Crystal record: Na6TeSeH2 (Fm-3m)

Na6TeSeH2 was modelled from Na3TeH (Pm-3m) by replacing 50% of the Te by Se in an ordered pattern.

The geometry is from PBEsol (VASP, 520 eV cutoff) under symmetry constraints. Values from the hybrid HSE06 (VASP), the machine-learned potential MACE-MPA-0 and r2SCAN (GPAW) follow a separate relaxation.

Computing times, on virtual CPUs of a shared Intel Xeon server
Method | k-points | One run
PBEsol (VASP) | 4×4×4 | not given
r2SCAN (GPAW) | 4×4×4 | 69 s on 2 CPUs
OFR2 (VASP) | 4×4×4 | not given
r2SCANh (VASP) | 3×3×3 | not given
HSE06 (VASP) | 3×3×3 | not given
RPA@r2SCAN (VASP) | n/a | not given
MACE-MPA-0 | n/a | under 1 s on 1 CPU
One run is the wall time to compute the 10-atom cell from scratch, at fixed geometry with those k-points, plus any analysis of its bands, orbitals and charges, which differs between methods. Semilocal runs correct the energies, forces and stresses of r2SCANh (VASP) and HSE06 (VASP) for a coarse k-mesh, and a single run's time leaves them out. The RPA's time for a cell covers about twenty starts of its program, on the primitive cell and several k-meshes, which count as one run.

Spin-orbit coupling is left out of the properties listed below, though the crystal holds Te. The HSE06 k-mesh is coarse, which can put its gap about 0.05 eV off.

Property | PBEsol | HSE06 | MACE-MPA-0 | r2SCAN
Band gap (eV) | 2.66 | 3.59 | n/a | 3.41
Formation energy (eV/atom) | −0.658 | −0.739 | −0.687 | −0.814
Volume per atom (Å³) | 19.59 | 19.82 | 20.22 | 19.67
Mean static permittivity | 15.1 | n/a | n/a | n/a
Bulk modulus (GPa) | 27 | 30 | 24 | 28
Harmonic-mean electron mass (m_e) | 0.293 | 0.301 | n/a | 0.319
Harmonic-mean hole mass (m_e) | 0.93 | 0.90 | n/a | 1.00
Mean electronic permittivity | 4.57 | n/a | n/a | n/a

In PBEsol the gap is direct in this ordered cell; the valence edge is mainly Se p and Te p.

At 0 K, PBEsol finds no imaginary vibration at the zone centre, though PBEsol in the program GPAW finds a vibration that is very soft or unstable. Its PBEsol energy of mixing from Na3TeH and Na3SeH in the Pm-3m structure is +7 meV/atom. The RPA's numerical error is about 5 meV per atom in a crystal with a clear gap and 15 in one without, or at times three times that, so it doesn't resolve smaller differences. In RPA@r2SCAN (VASP), at the PBEsol geometry and so with some strain energy, this crystal's formation energy from the elements is −0.859 eV/atom, and its energy of mixing from Na3TeH and Na3SeH in the Pm-3m structure is 12.9 meV/atom.

Cubic, Fm-3m (No. 225), with a = 9.219 Å
H 8c (1/4, 1/4, 1/4)
Na 24d (0, 1/4, 1/4)
Se 4a (0, 0, 0)
Te 4b (0, 0, 1/2)

Na has 2 H at 2.30, 2 Se at 3.26 and 2 Te at 3.26 Å.